Computed properties of MnAl2Ge (P63/mmc)

This crystal was derived from MnAl2Si (P63/mmc) by replacing Si by Ge.

How was it computed?
VASP relaxed the cell in PBEsol, with PBE PAW potentials (Al, Mn_pv, Ge_d), a 500 eV cutoff, Gaussian smearing of 0.1 eV. A copy was also relaxed with the machine-learned potential MACE-MPA-0 and r2SCAN (GPAW).

Computing times, on virtual CPUs of a shared Intel Xeon server
Method | k-points | One run
PBEsol (VASP) | 11×11×5 | not given
r2SCAN-L (VASP) | 11×11×5 | not given
r2SCAN (GPAW) | 11×11×5 | 2.6 min on 4 CPUs
RPA@r2SCAN (VASP) | n/a | not given
MACE-MPA-0 | n/a | under 1 s on 1 CPU
One run is the wall time to compute the 8-atom cell from scratch, at fixed geometry with those k-points, plus any analysis of its bands, orbitals and charges, which differs between methods. The RPA's time for a cell covers about twenty starts of its program, on the primitive cell and several k-meshes, which count as one run.

The properties listed below are for a state with no moment on Mn. The formation energy's elemental references include antiferromagnetic fcc Mn. The density of states is a broadened average over interpolated bands, and can be 20% or more from the value at the Fermi level itself.

What does the calculation predict?
Property | PBEsol | MACE-MPA-0 | r2SCAN
Formation energy (eV/atom) | −0.193 | −0.165 | −0.048
Volume per atom (Å³) | 14.23 | 14.36 | 14.33
Bulk modulus (GPa) | n/a | 118 | n/a
Density of states at E_F (states/eV per atom) | 0.46 | n/a | 0.45

It has no band gap in PBEsol, and the states at the Fermi level are mainly Mn d.

What is known of its stability?
At 0 K, MACE-MPA-0 finds no imaginary vibration in a supercell of 32 atoms. The RPA's numerical error is about 5 meV per atom in a crystal with a clear gap and 15 in one without, or at times three times that, so it doesn't resolve smaller differences. Its formation energies count from magnetic elements whose own energies can be 0.1 to 0.2 eV per atom off. In RPA@r2SCAN (VASP), at the PBEsol geometry and so with some strain energy, this crystal's formation energy from the elements is −0.150 eV/atom.

Where are the atoms?
The crystal is hexagonal (P63/mmc). Its primitive cell in fractional coordinates:
a, b, c = 4.072, 4.072, 7.928 Å; α, β, γ = 90°, 90°, 120°
Al 0.3333 0.6667 0.5759
Al 0.6667 0.3333 0.4241
Al 0.6667 0.3333 0.0759
Al 0.3333 0.6667 0.9241
Ge 0 0 0.25
Ge 0 0 0.75
Mn 0.3333 0.6667 0.25
Mn 0.6667 0.3333 0.75